Relaxed structures: PbSnBi2

Biaxial strain was applied to PbSnBi2 in the (0001) plane. Positive strain is tensile. The atoms and the rest of the lattice relaxed, so that the only stress is the imposed one.

PbSnBi2 (P3m1), relaxed in PBE (VASP):
{"group": "P3m1", "cell": {"a": 5.062, "c": 6.98}, "sites": [["Bi", "1a", 0, 0, 0.8688], ["Bi", "1c", "2/3", "1/3", 0.5109], ["Pb", "1c", "2/3", "1/3", 0.0407], ["Sn", "1a", 0, 0, 0.3396]]}

PbSnBi2 (P3m1), -0.75% biaxial strain in the (0001) plane, relaxed in PBE (VASP):
{"group": "P3m1", "cell": {"a": 5.023, "c": 7.024}, "sites": [["Bi", "1a", 0, 0, 0.8651], ["Bi", "1c", "2/3", "1/3", 0.5136], ["Pb", "1c", "2/3", "1/3", 0.0423], ["Sn", "1a", 0, 0, 0.339]]}

PbSnBi2 (P3m1), +0.75% biaxial strain in the (0001) plane, relaxed in PBE (VASP):
{"group": "P3m1", "cell": {"a": 5.099, "c": 6.944}, "sites": [["Bi", "1a", 0, 0, 0.8726], ["Bi", "1c", "2/3", "1/3", 0.5081], ["Pb", "1c", "2/3", "1/3", 0.039], ["Sn", "1a", 0, 0, 0.3402]]}

PbSnBi2 (P3m1), +1.5% biaxial strain in the (0001) plane, relaxed in PBE (VASP) (doubtful):
{"group": "P3m1", "cell": {"a": 5.137, "c": 6.909}, "sites": [["Bi", "1a", 0, 0, 0.8759], ["Bi", "1c", "2/3", "1/3", 0.5056], ["Pb", "1c", "2/3", "1/3", 0.0372], ["Sn", "1a", 0, 0, 0.3413]]}

PbSnBi2 (P3m1), +1.5% biaxial strain in the (0001) plane, other dimensions held, relaxed in PBE (VASP):
{"group": "P3m1", "cell": {"a": 5.137, "c": 6.983}, "sites": [["Bi", "1a", 0, 0, 0.8791], ["Bi", "1c", "2/3", "1/3", 0.5027], ["Pb", "1c", "2/3", "1/3", 0.0385], ["Sn", "1a", 0, 0, 0.3397]]}
